Crystal record: Mn3SeO6 (R-3)

Mn3SeO6 was derived from Mn3TeO6 (R-3) by replacing Te by Se.

How was it computed?
We optimised the atoms and lattice with plane-wave PBE in VASP, keeping the symmetry. We then ran local-orbital PBE+U (GPAW; U = 3.9 eV on Mn 3d) on the result. For comparison we relaxed it with the machine-learned potential CHGNet 0.3.0.

Computing times, on virtual CPUs of a shared server
Method | k-points | One run
PBE (VASP) | 5×5×5 | not given
PBE+U (GPAW) | 5×5×5 | 9.3 min on 8 CPUs
TPSS (VASP) | 5×5×5 | not given
CHGNet 0.3.0 | n/a | under 1 s on 1 CPU
One run is the wall time to compute the 20-atom cell from scratch, at fixed geometry with those k-points, plus any analysis of its bands, orbitals and charges, which differs between methods.

PBE often misses the gap of magnetic compounds like this one. The formation energy's elemental references include antiferromagnetic fcc Mn. Bulk Mn3SeO6 was computed with parallel spins. At its relaxed geometry under PBE, one antiparallel start ends within 15 meV per magnetic atom, so the true order is left open.

Where are the atoms?
data_Mn3SeO6
_symmetry_space_group_name_H-M 'R-3'
_symmetry_Int_Tables_number 148
_cell_length_a 8.819
_cell_length_b 8.819
_cell_length_c 10.092
_cell_angle_alpha 90
_cell_angle_beta 90
_cell_angle_gamma 120
loop_
_atom_site_label
_atom_site_fract_x
_atom_site_fract_y
_atom_site_fract_z
O1 0.1844 0.0127 0.1284
O2 0.1979 0.206 0.3963
Mn1 0.4287 0.0576 0.128
Se1 0 0 0.5
Se2 0 0 0

What is known of its stability?
At 0 K, CHGNet 0.3.0 finds no imaginary vibration at the zone centre.

What does the calculation predict?
Property | Method and value
Formation energy (eV/atom) | PBE gives −1.192
Spin moment per atom (μB) | PBE gives 1.30, PBE+U gives 1.30
Volume per atom (Å³) | PBE gives 11.33, CHGNet 0.3.0 gives 11.82
Bulk modulus (GPa) | CHGNet 0.3.0 gives 127

It has no band gap in PBE, and the states at the Fermi level are mainly Mn d and O p.